Cubic CsLiLaRuO6 from first principles

CsLiLaRuO6 was built from K2LaRuO6 (Fm-3m) by replacing K by Cs, then replacing 50% of the Cs by Na in an ordered pattern, then replacing Na by Li.

How was it computed?
We optimised the atoms and lattice with plane-wave r2SCAN in VASP, keeping the symmetry. We then ran RPA@r2SCAN (VASP) on the result. For comparison we relaxed it with the machine-learned potential MACE-MPA-0.

Computing times, on virtual CPUs of a shared Intel Xeon server
Method | k-points | One run
r2SCAN (VASP) | 6×6×6 | not given
SCAN+rVV10 (VASP) | 6×6×6 | not given
revTPSS (VASP) | 6×6×6 | not given
RPA@r2SCAN (VASP) | n/a | not given
MACE-MPA-0 | n/a | under 1 s on 1 CPU
PBEsol+DMFT (w2dynamics) | 10×10×10 | 11 min on 8 CPUs
One run is the wall time to compute the 10-atom cell from scratch, at fixed geometry with those k-points, plus any analysis of its bands, orbitals and charges, which differs between methods. The RPA's time for a cell covers about twenty starts of its program, on the primitive cell and several k-meshes, which count as one run. DMFT's k-points and times are for primitive cells, which can have fewer atoms, and one run covers its bands and all the iterations of its loop.

A machine-learned potential finds that this structure, once disturbed, distorts and gains at least 86 meV per atom. The RPA's numerical error is about 5 meV per atom in a crystal with a clear gap and 15 in one without, or at times three times that, so it doesn't resolve smaller differences. The density of states is a broadened average over interpolated bands, and can be 20% or more from the value at the Fermi level itself.

Where are the atoms?
The crystal is cubic (F-43m). Its primitive cell in POSCAR format:
CsLiLaRuO6
1.0
0 4.2685 4.2685
4.2685 0 4.2685
4.2685 4.2685 0
O Li Cs Ru La
6 1 1 1 1
Direct
0.7205 0.2795 0.2795
0.2795 0.7205 0.7205
0.2795 0.7205 0.2795
0.7205 0.2795 0.7205
0.2795 0.2795 0.7205
0.7205 0.7205 0.2795
0.25 0.25 0.25
0.75 0.75 0.75
0.5 0.5 0.5
0 0 0

What does the calculation predict?
Method | Formation energy (eV/atom) | Volume per atom (Å³) | Density of states at E_F (states/eV per atom)
r2SCAN | −1.763 | 15.55 | 0.54
RPA@r2SCAN | −1.615 | n/a | n/a
MACE-MPA-0 | −1.752 | 15.92 | n/a

It has no band gap in r2SCAN, and the states at the Fermi level are mainly Ru d and O p. The hybrid HSE06 in the program VASP has no result, as it failed a test of convergence. Dynamical mean-field theory (PBEsol+DMFT in w2dynamics; U = 4.8 eV and J = 0.62 eV on Ru d; a static U of 8 eV on O p; no 4f states) describes the paramagnet at 600 K. Such results depend on U and J, and some true Mott insulators stay metals. The paramagnet is a Fermi liquid. It has a mass enhancement of 1.3 and no large unscreened d moment.

What is known of its stability?
At 0 K, MACE-MPA-0 finds it unstable, with imaginary vibration at the zone centre (down to 223i cm⁻¹).